Relaxed structures: MgCdS2

In MgCdS2, one S atom in 14 (next to 1 Cd and 3 Mg) was replaced by Cl, As or Br. All runs used one cell of 28 atoms, in which the atoms and the lattice relaxed.

Cl substituting for S (next to 1 Cd and 3 Mg) in MgCdS2 (R3m), 1 in 14, relaxed in PBEsol (VASP):
{"group": "R3", "cell": {"a": 10.857, "c": 19.922}, "sites": [["Cd", "3a", 0, 0, 0.8037], ["Cd", "9b", 0.0488, 0.2385, 0.452], ["Cd", "9b", 0.1417, 0.7099, 0.7847], ["Cl", "3a", 0, 0, 0.6538], ["Mg", "3a", 0, 0, 0.2863], ["Mg", "9b", 0.0482, 0.2399, 0.9531], ["Mg", "9b", 0.1315, 0.7167, 0.2839], ["S", "3a", 0, 0, 0.1635], ["S", "9b", 0.0478, 0.2379, 0.3243], ["S", "9b", 0.051, 0.2446, 0.8299], ["S", "9b", 0.1442, 0.7146, 0.6568], ["S", "9b", 0.1446, 0.7146, 0.1629]]}

As substituting for S (next to 1 Cd and 3 Mg) in MgCdS2 (R3m), 1 in 14, spin-polarized, relaxed in PBEsol (VASP):
{"group": "R3", "cell": {"a": 10.861, "c": 19.672}, "sites": [["As", "3a", 0, 0, 0.0611], ["Cd", "3a", 0, 0, 0.9236], ["Cd", "9b", 0.0454, 0.8091, 0.5967], ["Cd", "9b", 0.1447, 0.4316, 0.9284], ["Mg", "3a", 0, 0, 0.4277], ["Mg", "9b", 0.0511, 0.7997, 0.0916], ["Mg", "9b", 0.1379, 0.4298, 0.4276], ["S", "3a", 0, 0, 0.5516], ["S", "9b", 0.04, 0.8095, 0.7247], ["S", "9b", 0.0471, 0.8082, 0.2169], ["S", "9b", 0.1407, 0.4259, 0.5526], ["S", "9b", 0.143, 0.4344, 0.0567]]}

Br substituting for S (next to 1 Cd and 3 Mg) in MgCdS2 (R3m), 1 in 14, relaxed in PBEsol (VASP):
{"group": "R3", "cell": {"a": 10.897, "c": 19.947}, "sites": [["Br", "3a", 0, 0, 0.6575], ["Cd", "3a", 0, 0, 0.8064], ["Cd", "9b", 0.049, 0.2387, 0.4523], ["Cd", "9b", 0.1426, 0.7106, 0.7845], ["Mg", "3a", 0, 0, 0.2862], ["Mg", "9b", 0.0463, 0.2393, 0.9531], ["Mg", "9b", 0.1239, 0.719, 0.2824], ["S", "3a", 0, 0, 0.1634], ["S", "9b", 0.0458, 0.2359, 0.3245], ["S", "9b", 0.0509, 0.2449, 0.8301], ["S", "9b", 0.1438, 0.7147, 0.162], ["S", "9b", 0.1444, 0.7124, 0.6566]]}
